Hexagonal Zr6CuAs2 from first principles

The starting structure is a calculated one from the Alexandria database (agm002146325).

Method
r2SCAN: meta-GGA DFT (our DFT code), gave the structure
HSE06: hybrid DFT (our DFT code), at the r2SCAN geometry
PBEsol: plane-wave DFT (our DFT code), relaxed for itself
PET-OMAD-S: machine-learned potential, relaxed for itself

Computing times, on virtual CPUs of a shared AMD EPYC server
Method | k-points | One run
r2SCAN (our DFT code) | 5×5×9 | 63 s on 1 CPU
r2SCAN (VASP) | 5×5×9 | not given
PBEsol (our DFT code) | 5×5×9 | 32 s on 1 CPU
r2SCAN+SOC (our DFT code) | 5×5×9 | 1.7 min on 2 CPUs
TM (VASP) | 5×5×9 | not given
HSE06 (our DFT code) | 5×5×9 | 81 s on 6 CPUs
PET-OMAD-S | n/a | under 1 s on 1 CPU
One run is the wall time to compute the 9-atom cell from scratch, at fixed geometry with those k-points, plus any analysis of its bands, orbitals and charges, which differs between methods.

HSE06 tends to make a metal's bands too wide and its moments too large, so a GGA is often nearer to measurement. The density of states is a broadened average over interpolated bands, and can be 20% or more from the value at the Fermi level itself.

Properties
Property | r2SCAN | HSE06 | PBEsol | PET-OMAD-S
Formation energy (eV/atom) | −0.751 | n/a | −0.713 | −0.716
Volume per atom (Å³) | 19.76 | n/a | 19.12 | 19.10
Bulk modulus (GPa) | n/a | n/a | 132 | 116
Density of states at E_F (states/eV per atom) | 0.83 | 0.64 | 0.93 | n/a
Shear modulus (GPa) | n/a | n/a | 69 | 57
Debye temperature from elasticity (K) | n/a | n/a | 379 | 346
Highest phonon at Γ (cm⁻¹) | n/a | n/a | 243 | 237

It has no band gap in r2SCAN, and the states at the Fermi level are mainly Zr d. It has none in HSE06 either.

Stability
At 0 K, PBEsol finds no imaginary vibration at the zone centre.

Structure
The crystal is hexagonal (P-62m). Its primitive cell in extended XYZ format, in Å:
9
Lattice="7.4488 0 0 -3.7244 6.4508 0 0 0 3.7012" pbc="T T T"
Cu 0 0 0
As 0 4.301 1.851
As 3.724 2.15 1.851
Zr 3.071 0 0
Zr 2.189 3.791 0
Zr -1.536 2.66 0
Zr 5.582 0 1.851
Zr 0.934 1.617 1.851
Zr -2.791 4.834 1.851